Relaxed structures: SnSi5C4Ge2

One point defect at a time was put into SnSi5C4Ge2: C vacancy (site 3 of 4); Si-on-Ge antisite (3-fold site). The perfect cell has 36 atoms. Its lattice was held, and the atoms relaxed.

SnSi5C4Ge2 (P3m1), relaxed in PBE (VASP):
{"group": "P3m1", "cell": {"a": 3.395, "c": 17.481}, "sites": [["C", "1a", 0, 0, 0.535], ["C", "1b", "1/3", "2/3", 0.8162], ["C", "1c", "2/3", "1/3", 0.1596], ["C", "1c", "2/3", "1/3", 0.6749], ["Ge", "1a", 0, 0, 0.9923], ["Ge", "1b", "1/3", "2/3", 0.3366], ["Si", "1a", 0, 0, 0.129], ["Si", "1a", 0, 0, 0.6419], ["Si", "1b", "1/3", "2/3", 0.9245], ["Si", "1c", "2/3", "1/3", 0.269], ["Si", "1c", "2/3", "1/3", 0.7832], ["Sn", "1b", "1/3", "2/3", 0.4876]]}

A neutral C vacancy (site 3 of 4) in SnSi5C4Ge2 (P3m1), 36-atom cell, relaxed in PBE (VASP):
35
Lattice="0 5.8798 0 -5.0921 -2.9399 0 0 0 17.4809" pbc="T T T"
Si -1.772 2.983 2.22
Si -3.474 0.028 2.269
Si -0.064 0.055 2.269
C -1.763 -0.946 2.809
C -3.457 2 2.809
C -0.077 2.004 2.822
Si -1.744 -0.961 4.733
Si -3.435 1.991 4.733
Si -0.047 1.987 4.738
Ge -1.736 1 5.945
Ge -0.036 3.943 5.945
Ge -3.438 -1.935 5.954
Sn -4.976 0.907 8.636
Sn -1.576 0.916 8.636
Sn -3.255 3.839 8.661
C -3.278 -0.072 9.438
C -4.971 2.875 9.438
C -1.55 2.855 9.502
Si -3.126 0.004 11.335
Si -4.961 2.705 11.335
Si -1.69 2.935 11.42
C -3.28 1.878 11.817
C -1.57 4.841 11.817
Si -4.822 -1.136 12.615
Si -1.706 -0.932 13.705
Si -3.441 1.943 13.705
C -3.357 3.898 14.085
C -2.014 0.846 14.301
C -0.043 4.261 14.301
Si -3.57 -1.859 15.932
Si -1.773 1.016 16.068
Si -0.069 3.967 16.068
Ge -1.855 3.031 17.244
Ge -3.481 0.025 17.337
Ge -0.065 0.063 17.337

A neutral Si-on-Ge antisite (3-fold site) in SnSi5C4Ge2 (P3m1), 36-atom cell, relaxed in PBE (VASP):
{"group": "P31m", "cell": {"a": 5.88, "c": 17.481}, "sites": [["C", "1a", 0, 0, 0.8162], ["C", "2b", "1/3", "2/3", 0.8162], ["C", "3c", 0, 0.3319, 0.5344], ["C", "3c", 0, 0.6665, 0.6747], ["C", "3c", 0, 0.6669, 0.1605], ["Ge", "2b", "1/3", "2/3", 0.3367], ["Ge", "3c", 0, 0.3335, 0.9927], ["Si", "1a", 0, 0, 0.335], ["Si", "1a", 0, 0, 0.9248], ["Si", "2b", "1/3", "2/3", 0.9247], ["Si", "3c", 0, 0.3326, 0.6412], ["Si", "3c", 0, 0.3336, 0.1298], ["Si", "3c", 0, 0.6666, 0.783], ["Si", "3c", 0, 0.6723, 0.2702], ["Sn", "1a", 0, 0, 0.4848], ["Sn", "2b", "1/3", "2/3", 0.4874]]}
